Relaxed structures: SiO2

In SiO2, one Si atom in 18 (site 2 of 2) was replaced by V or Ir. All runs used one cell of 54 atoms, in which the atoms and the lattice relaxed.

V substituting for Si (site 2 of 2) in SiO2 (C2/c), 1 in 18, spin-polarized, relaxed in PBEsol:
54
Lattice="5.5438 -0.0262 -6.8817 -6.9435 -7.4783 -0.0218 -6.9604 7.4938 0.0218" pbc="T T T"
O -3.213 -3.349 -6.424
O 3.695 -0.905 -6.393
O -3.239 1.673 -6.396
V -6.866 1.27 -5.88
Si 0.064 -1.304 -5.811
Si 0.04 3.67 -5.789
O -1.643 -6.413 -5.655
O -1.526 -1.481 -5.57
O 0.433 0.264 -5.627
O -6.49 2.975 -5.574
O -6.439 -2.283 -5.527
O -1.556 3.556 -5.547
Si -2.838 -7.401 -5.186
Si -2.772 -2.429 -5.165
Si -2.811 2.617 -5.144
O -5.994 0.208 -4.764
O 0.843 2.706 -4.754
O 0.934 -2.132 -4.703
O -4.017 -1.499 -4.724
O 2.845 0.999 -4.75
O -4.038 3.594 -4.738
Si -5.612 -1.346 -4.486
Si 1.251 1.156 -4.541
Si -5.621 3.802 -4.464
O -2.335 -3.374 -3.924
O -9.297 -0.798 -3.905
O -2.405 1.666 -3.896
O 0.869 0.711 -3.031
O -5.981 3.34 -2.952
O -5.985 -1.696 -2.947
Si -2.703 -3.701 -2.382
Si -9.666 -1.195 -2.377
Si -2.736 1.3 -2.351
O -4.338 6.332 -2.178
O -4.298 -3.571 -2.137
O -9.178 -2.714 -2.111
O -2.265 -0.226 -2.075
O -4.331 1.426 -2.091
O -9.237 2.259 -2.085
Si -5.567 7.308 -1.766
Si -5.545 -2.639 -1.702
Si -5.579 2.381 -1.701
O -1.884 -2.733 -1.367
O -6.791 -3.593 -1.301
O -8.903 -0.223 -1.318
O -6.837 1.438 -1.311
O -1.918 2.266 -1.336
O -6.813 6.426 -1.226
Si -8.393 -3.69 -1.077
Si -1.46 -1.202 -1.053
Si -8.434 1.306 -1.05
O -11.932 0.828 -0.63
O -5.106 -1.712 -0.445
O -5.159 3.321 -0.445

V substituting for Si (site 2 of 2) in SiO2 (C2/c), 1 in 18, spin-polarized, relaxed in r2SCAN:
54
Lattice="5.5055 -0.0296 -6.8197 -6.9044 -7.3685 -0.0329 -6.9191 7.3817 0.0203" pbc="T T T"
O -3.212 -3.307 -6.376
O 3.656 -0.885 -6.339
O -3.245 1.656 -6.349
V -6.834 1.285 -5.85
Si 0.061 -1.245 -5.774
Si 0.036 3.659 -5.742
O -1.657 -6.285 -5.636
O 0.421 0.32 -5.602
O -6.417 -2.183 -5.513
O -1.522 -1.439 -5.546
O -6.454 2.989 -5.54
O -1.553 3.522 -5.515
Si -2.832 -7.277 -5.151
Si -2.759 -2.384 -5.13
Si -2.801 2.59 -5.104
O -3.999 -1.465 -4.681
O -5.938 0.271 -4.697
O 2.817 1.002 -4.69
O 0.834 2.727 -4.682
O -4.018 3.561 -4.68
O 0.923 -2.043 -4.646
Si 1.232 1.178 -4.492
Si -5.584 -1.286 -4.449
Si -5.592 3.785 -4.415
O -2.306 -3.314 -3.892
O -9.233 -0.783 -3.884
O -2.379 1.64 -3.866
O 0.842 0.691 -3.004
O -5.966 -1.68 -2.93
O -5.961 3.293 -2.922
Si -2.687 -3.69 -2.372
Si -9.608 -1.222 -2.376
Si -2.718 1.237 -2.342
O -4.313 6.205 -2.177
O -4.275 -3.541 -2.137
O -9.127 -2.741 -2.131
O -2.263 -0.291 -2.089
O -4.305 1.386 -2.088
O -9.19 2.158 -2.105
Si -5.537 7.169 -1.759
Si -5.514 -2.615 -1.693
Si -5.546 2.333 -1.684
O -6.748 -3.568 -1.281
O -1.875 -2.761 -1.324
O -8.846 -0.286 -1.29
O -6.798 1.396 -1.288
O -1.895 2.165 -1.302
O -6.776 6.295 -1.212
Si -8.344 -3.683 -1.072
Si -1.458 -1.229 -1.04
Si -8.388 1.244 -1.042
O -11.856 0.793 -0.644
O -5.062 -1.684 -0.45
O -5.111 3.269 -0.439

Ir substituting for Si (site 2 of 2) in SiO2 (C2/c), 1 in 18, spin-polarized, relaxed in PBEsol:
54
Lattice="5.6258 -0.0655 -6.9535 -6.9804 -7.4123 -0.0093 -7.0514 7.48 0.0727" pbc="T T T"
O 3.909 -0.839 -6.453
O -3.077 -3.444 -6.401
O -3.037 1.57 -6.399
Si 0.143 -1.347 -5.893
Ir -7.068 0.959 -5.875
Si 0.046 3.658 -5.852
O 0.443 0.25 -5.764
O 0.412 -4.437 -5.708
O -6.418 -2.235 -5.578
O -1.423 -1.559 -5.545
O -1.532 3.566 -5.512
O -1.699 -6.18 -5.294
Si -2.671 -2.499 -5.15
Si -2.781 2.585 -5.159
Si -2.851 -7.378 -5.128
O 0.889 2.679 -4.86
O -4.066 3.505 -4.868
O 1.128 -2.108 -4.842
O -3.942 -1.552 -4.802
O -5.761 0.262 -4.777
O 2.831 0.916 -4.773
Si 1.234 1.115 -4.648
Si -5.657 3.75 -4.589
Si -5.519 -1.372 -4.539
O -2.407 1.683 -3.859
O -2.318 -3.373 -3.839
O -9.467 -0.853 -3.824
O 0.789 0.641 -3.165
O -5.933 -1.649 -3.007
O -5.923 3.393 -3.013
Si -2.752 -3.693 -2.315
Si -9.788 -1.16 -2.26
Si -2.76 1.307 -2.326
O -4.355 -3.565 -2.141
O -2.328 -0.236 -2.052
O -11.377 -0.945 -2.003
O -4.343 1.476 -2.041
O -9.407 -2.701 -1.942
Si 1.306 -0.155 -1.861
O -9.394 2.256 -1.932
Si -5.59 -2.605 -1.733
Si -5.614 2.44 -1.747
O -6.904 -3.483 -1.415
O -6.892 1.489 -1.439
O -1.969 -2.717 -1.27
O -8.896 -0.222 -1.281
O -1.896 2.216 -1.291
O -6.934 6.367 -1.267
Si -8.459 -3.657 -1.021
Si -1.483 -1.191 -1.048
Si -8.443 1.317 -1.015
O -5.324 -6.328 -0.802
O -5.179 -1.671 -0.481
O -5.297 3.372 -0.451
